Nd2MnGe2P (Pnnm)

The starting structure is that of LiSr2Ge3 (Pnnm), with Sr replaced by Nd, Li replaced by Mn, and the Ge on one of its sites replaced by P.

VASP relaxed the atoms and the lattice in PBE, with PBE PAW potentials (P, Mn_pv, Ge_d, Nd_3), a 520 eV cutoff, Gaussian smearing of 0.1 eV and 3×3×7 k-points along the computed cell's own vectors. The spins are collinear and spin–orbit coupling is left out, so no moment has an orbital part. An atom's moment is the part within a sphere round it, so the atoms' moments needn't add up to the cell's. In a test, such moments on V to Ni lay typically 0.2 to 0.4 μB from measured ordered moments. In a test, a search of spin orders like the one below ended with antiparallel spins for three in four known antiferromagnets, and with parallel ones for seven in eight ferromagnets.

Computing times, on virtual CPUs of a shared Intel Xeon server
Method | k-points | Work | Runs | Total CPU time
PBE (VASP) | 3×3×7 | 1 cell of 24 atoms, relaxed | 5 | 7.8 h
A total includes any relaxation, mostly from another method's geometry, and further runs for band edges, spin states, other properties or references, whose cells and meshes can differ.

The 4f electrons of Nd are frozen in the core, as in Nd³⁺, so no computed moment includes theirs. By Hund's rules the free ion has 3.27 μB, from spin and orbit together, and a crystal's field can lower that. The PBE formation energy is against the pure elements, each relaxed by the same method, and has no fitted corrections. In a test on known compounds, such values lay typically 0.05 eV per atom from measured enthalpies, and over 0.18 in one case of ten. It doesn't show whether the crystal is stable against other compounds.

The crystal is orthorhombic, Pnnm (No. 58), with a = 11.074 Å, b = 11.344 Å, c = 4.045 Å. These and the sites are of the conventional cell, and the computed one has 24 atoms.

Element | Site | Position | Spin moment in PBE, without the 4f electrons of Nd (μB)
P | 4g | 0.0736, 0.6330, 0 | −0.01
Mn | 4g | 0.2882, 0.6411, 0 | 2.92
Ge | 4g | 0.1122, 0.0296, 0 | −0.04
Ge | 4g | 0.1483, 0.2557, 0 | −0.06
Nd | 4g | 0.6365, 0.0475, 0 | −0.04
Nd | 4g | 0.4218, 0.3240, 0 | −0.04

Net spin moment of the 24-atom cell, without the 4f electrons of Nd: PBE gives 11.14 μB
Formation energy: PBE gives −0.737 eV/atom
Volume: PBE gives 21.17 Å³ per atom

In PBE the state given has parallel spins, and no gap or one of under 0.1 eV. Its spins started with sizes of 4 μB on Mn. The crystal was first relaxed from a start with parallel spins, and two other patterns of signs were then tried at that geometry. The first state is the one given. The nearest other had antiparallel spins that don't cancel, with a net moment of 5.50 μB for this cell, and lay 9 meV per atom of Mn above it. So small a difference leaves the true order open. The relaxation kept the symmetry of the atoms and their starting spins. Any distortions of under 0.02 Å were then averaged out.